Relaxed structures: Si5C

In Si5C, one Si atom in 20 (site 1 of 5) was replaced by Mg or As. All runs used one cell of 24 atoms, in which the atoms and the lattice relaxed.

Mg substituting for Si (site 1 of 5) in Si5C (C2/m), 1 in 20, relaxed in PBE (VASP):
24
Lattice="-0.0072 -7.0085 -0.0173 -2.1054 -3.4921 5.9716 -7.4543 1.7303 -6.0106" pbc="T T T"
C -7.437 -3.608 -5.291
C -7.436 -0.052 -5.168
Si -5.728 -0.167 -4.228
Mg -5.289 -2.933 -2.581
Si -5.565 -7.021 -1.908
Si -8.746 -5.294 -1.696
Si -8.742 -1.818 -1.595
Si -6.458 -4.919 -1.31
Si -3.252 -0.053 -1.282
Si -3.269 -3.538 -1.137
Si -6.635 -1.674 -0.609
Si -7.62 -7.096 0.843
Si -3.094 -7.026 0.977
Si -6.275 -5.194 1.01
Si -3.03 -3.585 1.122
Si -0.832 -7.038 1.601
Si -6.369 -8.865 1.697
Si -0.758 -3.588 1.69
Si -4.047 -8.791 2.055
Si -4.137 -5.327 2.085
Si -3.957 -8.744 4.331
Si -3.905 -5.338 4.4
C -2.21 -8.818 5.092
C -2.126 -5.258 5.178

As substituting for Si (site 1 of 5) in Si5C (C2/m), 1 in 20, relaxed in PBE (VASP) (doubtful):
24
Lattice="0.0013 -7.267 -0.0002 -2.1592 -3.6329 6.0476 -7.2378 1.8179 -5.9337" pbc="T T T"
C -7.216 -3.62 -5.134
C -7.221 -0.01 -5.142
Si -5.44 -3.629 -4.391
Si -5.483 0 -4.314
As -5.356 -3.632 -1.991
Si -5.337 0.003 -2.009
Si -8.645 -1.824 -1.552
Si -8.643 -5.44 -1.54
Si -3.131 0 -1.185
Si -3.083 -3.635 -1.115
Si -6.384 -5.503 -0.98
Si -6.386 -1.761 -0.986
Si -3.041 -7.268 1.102
Si -3.066 -3.635 1.162
Si -6.245 -9.109 1.304
Si -6.239 -5.419 1.309
Si -0.78 -7.267 1.642
Si -0.779 -3.633 1.623
Si -4.027 -9.064 2.114
Si -4.024 -5.473 2.115
Si -3.927 -9.091 4.421
Si -3.933 -5.443 4.42
C -2.178 -9.069 5.249
C -2.184 -5.463 5.245
